Computed properties of Zr3PtNiAgAl3 (P-62m)

This crystal was built from Zr3PtNiCuAl3 (P-6) by replacing Cu by Ag, then rearranging the Ag and Pt atoms into a pattern of space group P-62m.

Method
Our DFT code relaxed the cell in r2SCAN, with our DFT code's soft PAW datasets, plane waves to 500 eV, Gaussian smearing of 0.1 eV. That geometry also served for the hybrid HSE06 (our DFT code). A copy was also relaxed with PBEsol (our DFT code).

Computing times, on virtual CPUs of a shared AMD EPYC server
Method | k-points | One run
r2SCAN (our DFT code) | 5×5×4 | 1.8 min on 1 CPU
r2SCAN (GPAW) | 5×5×4 | not given
PBEsol (our DFT code) | 5×5×4 | 69 s on 1 CPU
r2SCAN (our DFT code, second run) | 5×5×4 | 72 s on 1 CPU
r2SCAN-L (VASP) | 5×5×4 | not given
HSE06 (our DFT code) | 5×5×4 | 84 s on 8 CPUs
HISS (our DFT code) | 5×5×4 | 78 s on 8 CPUs
PBEsol+DMFT (w2dynamics) | 6×6×4 | not given
One run is the wall time to compute the 18-atom cell from scratch, at fixed geometry with those k-points, plus any analysis of its bands, orbitals and charges, which differs between methods. DMFT's k-points and times are for primitive cells, which can have fewer atoms, and one run covers its bands and all the iterations of its loop.

The properties listed below are for a state with no moment on Ni. HSE06 tends to make a metal's bands too wide and its moments too large, so a GGA is often nearer to measurement. The density of states is a broadened average over interpolated bands, and can be 20% or more from the value at the Fermi level itself.

Structure
The crystal is hexagonal (P-62m). Its primitive cell in extended XYZ format, in Å:
18
Lattice="6.9494 0 0 -3.4747 6.0184 0 0 0 7.5161" pbc="T T T"
Al 0.806 1.405 1.879
Al 0.83 1.447 5.637
Al 4.28 4.618 1.879
Al 4.304 4.576 5.637
Al 5.325 0.003 1.879
Al 5.277 0.003 5.637
Ni 6.945 0.003 7.482
Ni 6.945 0.003 3.792
Ag 3.47 2.009 1.879
Ag -0.004 4.015 1.879
Pt 3.47 2.009 5.637
Pt -0.004 4.015 5.637
Zr 2.749 0.003 7.442
Zr 2.749 0.003 3.832
Zr 2.094 3.637 7.442
Zr 2.094 3.637 3.832
Zr 5.569 2.387 7.442
Zr 5.569 2.387 3.832

Properties
Method | Formation energy (eV/atom) | Volume per atom (Å³) | Density of states within 0.4 eV of E_F (states/eV per atom)
r2SCAN | −0.713 | 17.46 | 0.49
HSE06 | n/a | n/a | 0.35
PBEsol | −0.681 | 17.14 | 0.55

It has no band gap in r2SCAN. It has none in HSE06 or HISS either. The force field EAM has no result, as it relaxes the crystal to another structure. Dynamical mean-field theory (PBEsol+DMFT in w2dynamics; U = 8.5 eV and J = 0.93 eV on Ni d) describes the paramagnet at 600 K. Such results depend on U and J. The paramagnet is a Fermi liquid. It has a mass enhancement of 1.0 and no large unscreened d moment.

Stability
At 0 K, the machine-learned potential MACE-MPA-0 finds no imaginary vibration in a supercell of 72 atoms.